Relaxed structures: WMoN2

Films of WMoN2 with (11-20) faces were cut to different thicknesses. Each has the bulk's composition, and bare surfaces. The in-plane lattice was held at the bulk's, and all atoms relaxed.

The (11-20) surface of WMoN2 (P3m1), 4.4 Å film, relaxed in PBE:
12
Lattice="6.3514 0 0 0 5.0852 0 0 0 15.9362" pbc="T T F"
N 6.172 0.818 6.409
N 2.979 4.252 6.367
W 1.096 4.357 6.736
Mo 4.251 0.714 6.763
W 0.873 1.621 7.968
N 2.892 1.775 7.968
N 6.069 3.341 7.968
Mo 4.043 3.493 7.968
Mo 4.251 0.714 9.173
W 1.096 4.357 9.2
N 6.172 0.818 9.528
N 2.979 4.252 9.569

The (11-20) surface of WMoN2 (P3m1), 4.4 Å film, relaxed in r2SCAN:
12
Lattice="6.3307 0 0 0 5.0594 0 0 0 15.9362" pbc="T T F"
N 6.15 0.808 6.412
N 2.966 4.229 6.364
W 1.093 4.329 6.744
Mo 4.232 0.719 6.771
W 0.877 1.592 7.968
N 2.883 1.788 7.968
N 6.054 3.306 7.968
Mo 4.034 3.499 7.968
Mo 4.232 0.719 9.165
W 1.093 4.329 9.193
N 6.15 0.808 9.524
N 2.966 4.229 9.572

The (11-20) surface of WMoN2 (P3m1), 5.9 Å film, relaxed in PBE:
16
Lattice="6.3514 0 0 0 5.0852 0 0 0 17.4043" pbc="T T F"
N 3.002 4.295 6.353
N 6.151 0.726 6.471
Mo 4.239 0.693 6.741
W 1.126 4.351 6.796
N 2.951 1.767 7.854
N 6.082 3.347 7.894
W 0.946 1.686 7.973
Mo 4.085 3.476 8
Mo 4.085 0.934 9.405
W 0.946 4.229 9.431
N 6.082 0.804 9.51
N 2.951 4.309 9.551
W 1.126 1.809 10.608
Mo 4.239 3.236 10.663
N 6.151 3.268 10.933
N 3.002 1.752 11.051

The (11-20) surface of WMoN2 (P3m1), 5.9 Å film, relaxed in r2SCAN:
16
Lattice="6.3307 0 0 0 5.0594 0 0 0 17.4043" pbc="T T F"
N 2.988 4.274 6.364
N 6.137 0.717 6.482
Mo 4.229 0.686 6.752
W 1.121 4.319 6.819
N 2.943 1.77 7.837
N 6.055 3.32 7.899
W 0.948 1.677 7.978
Mo 4.068 3.474 8.01
Mo 4.068 0.945 9.394
W 0.948 4.207 9.426
N 6.055 0.79 9.505
N 2.943 4.3 9.567
W 1.121 1.79 10.586
Mo 4.229 3.215 10.652
N 6.137 3.247 10.923
N 2.988 1.744 11.041

The (11-20) surface of WMoN2 (P3m1), 7.3 Å film, relaxed in PBE:
20
Lattice="6.3514 0 0 0 5.0852 0 0 0 18.8725" pbc="T T F"
N 2.961 4.278 6.316
N 6.14 0.788 6.377
Mo 4.216 0.681 6.718
W 1.073 4.393 6.719
W 0.952 1.622 7.921
N 2.974 1.757 7.92
N 6.145 3.34 7.916
Mo 4.106 3.485 7.911
Mo 4.13 0.865 9.436
N 6.181 0.91 9.436
W 0.989 4.22 9.436
N 3.019 4.169 9.436
W 0.952 1.622 10.951
N 2.974 1.757 10.952
N 6.145 3.34 10.957
Mo 4.106 3.485 10.961
Mo 4.216 0.681 12.154
W 1.073 4.393 12.153
N 6.14 0.788 12.495
N 2.961 4.278 12.557

The (11-20) surface of WMoN2 (P3m1), 7.3 Å film, relaxed in r2SCAN:
20
Lattice="6.3307 0 0 0 5.0594 0 0 0 18.8725" pbc="T T F"
N 2.952 4.254 6.324
N 6.126 0.784 6.395
Mo 4.205 0.678 6.736
W 1.075 4.37 6.741
W 0.95 1.605 7.936
N 2.961 1.76 7.912
N 6.123 3.312 7.912
Mo 4.093 3.481 7.92
Mo 4.108 0.867 9.436
N 6.155 0.895 9.436
W 0.984 4.189 9.436
N 3.005 4.154 9.436
W 0.95 1.605 10.936
N 2.961 1.76 10.961
N 6.123 3.312 10.961
Mo 4.093 3.481 10.953
Mo 4.205 0.678 12.136
W 1.075 4.37 12.131
N 6.126 0.784 12.478
N 2.952 4.254 12.548

The (11-20) surface of WMoN2 (P3m1), 8.8 Å film, relaxed in PBE:
24
Lattice="6.3514 0 0 0 5.0852 0 0 0 20.3406" pbc="T T F"
N 2.949 4.257 6.329
N 6.133 0.818 6.389
Mo 4.211 0.675 6.725
W 1.064 4.413 6.729
W 0.917 1.647 7.937
N 2.947 1.728 7.909
N 6.11 3.37 7.886
Mo 4.06 3.471 7.927
Mo 4.192 0.849 9.357
W 1.04 4.21 9.396
N 6.21 0.871 9.47
N 3.04 4.202 9.505
N 3.04 1.659 10.835
W 1.04 1.668 10.945
N 6.21 3.414 10.871
Mo 4.192 3.392 10.983
Mo 4.06 0.929 12.414
W 0.917 4.19 12.403
N 2.947 4.27 12.431
N 6.11 0.827 12.454
W 1.064 1.87 13.611
Mo 4.211 3.218 13.616
N 2.949 1.715 14.011
N 6.133 3.36 13.952

The (11-20) surface of WMoN2 (P3m1), 8.8 Å film, relaxed in r2SCAN:
24
Lattice="6.3307 0 0 0 5.0594 0 0 0 20.3406" pbc="T T F"
N 2.937 4.234 6.338
N 6.123 0.824 6.405
Mo 4.203 0.671 6.741
W 1.063 4.397 6.75
N 2.93 1.715 7.901
N 6.086 3.353 7.873
Mo 4.037 3.463 7.934
W 0.908 1.637 7.955
Mo 4.18 0.849 9.347
W 1.04 4.174 9.392
N 6.194 0.854 9.472
N 3.031 4.184 9.511
N 3.031 1.654 10.83
W 1.04 1.644 10.948
N 6.194 3.384 10.868
Mo 4.18 3.379 10.994
Mo 4.037 0.933 12.407
W 0.908 4.167 12.385
N 2.93 4.245 12.44
N 6.086 0.823 12.467
W 1.063 1.867 13.591
Mo 4.203 3.201 13.6
N 6.123 3.354 13.936
N 2.937 1.705 14.002
